Crystal record: LaNiNb2O7Br (P4/mmm)

LaNiNb2O7Br was modelled from LaCuNb2O7Br (P4/mmm) by replacing Cu by Ni.

Method
r2SCAN: meta-GGA DFT (VASP), gave the structure
PET-OMat-S: machine-learned potential, relaxed for itself

Computing times, on virtual CPUs of a shared Intel Xeon server
Method | k-points | One run
r2SCAN (VASP) | 8×8×3 | not given
r2SCAN (GPAW) | 8×8×3 | 10 min on 8 CPUs
v2-sregTM (VASP) | 8×8×3 | not given
PET-OMat-S | n/a | under 1 s on 1 CPU
PBEsol+DMFT (w2dynamics) | 10×10×4 | not given
One run is the wall time to compute the 12-atom cell from scratch, at fixed geometry with those k-points, plus any analysis of its bands, orbitals and charges, which differs between methods. DMFT's k-points and times are for primitive cells, which can have fewer atoms, and one run covers its bands and all the iterations of its loop.

A machine-learned potential finds that this structure, once disturbed, distorts and gains at least 9 meV per atom. The properties listed below are for a state with no moment on Ni. The formation energy's elemental references include the Br2 molecule. The density of states is a broadened average over interpolated bands, and can be 20% or more from the value at the Fermi level itself.

Structure
The crystal is tetragonal (P4/mmm). Its primitive cell in extended XYZ format, in Å:
12
Lattice="3.8635 0 0 0 3.8635 0 0 0 11.7149" pbc="T T T"
O 1.932 1.932 0
O 1.932 1.932 4.053
O 1.932 1.932 7.662
O 0 1.932 1.831
O 0 1.932 9.884
O 1.932 0 1.831
O 1.932 0 9.884
Ni 1.932 1.932 5.857
Br 0 0 5.857
Nb 1.932 1.932 2.272
Nb 1.932 1.932 9.443
La 0 0 0

Properties
Property | r2SCAN | PET-OMat-S
Formation energy (eV/atom) | −2.712 | n/a
Volume per atom (Å³) | 14.57 | 15.44
Bulk modulus (GPa) | n/a | 137
Density of states within 0.4 eV of E_F (states/eV per atom) | 0.14 | n/a

It has no band gap in r2SCAN, and the states at the Fermi level are mainly Ni d. Dynamical mean-field theory (PBEsol+DMFT in w2dynamics; U = 8.9 eV and J = 0.93 eV on Ni d; a static U of 3 eV on Br p and 8 eV on O p; no 4f states) describes the paramagnet at 600 K. Such results depend on U and J, and a gap is typically 0.6 eV off. The paramagnet is an insulator, whose states are 55% Ni d just below the gap and 0% just above. It has a gap of about 1.1 eV and unscreened d moments of up to 1.8 μB.

Stability
At 0 K, PET-OMat-S finds it unstable, with imaginary vibration in a supercell of 48 atoms (down to 110i cm⁻¹).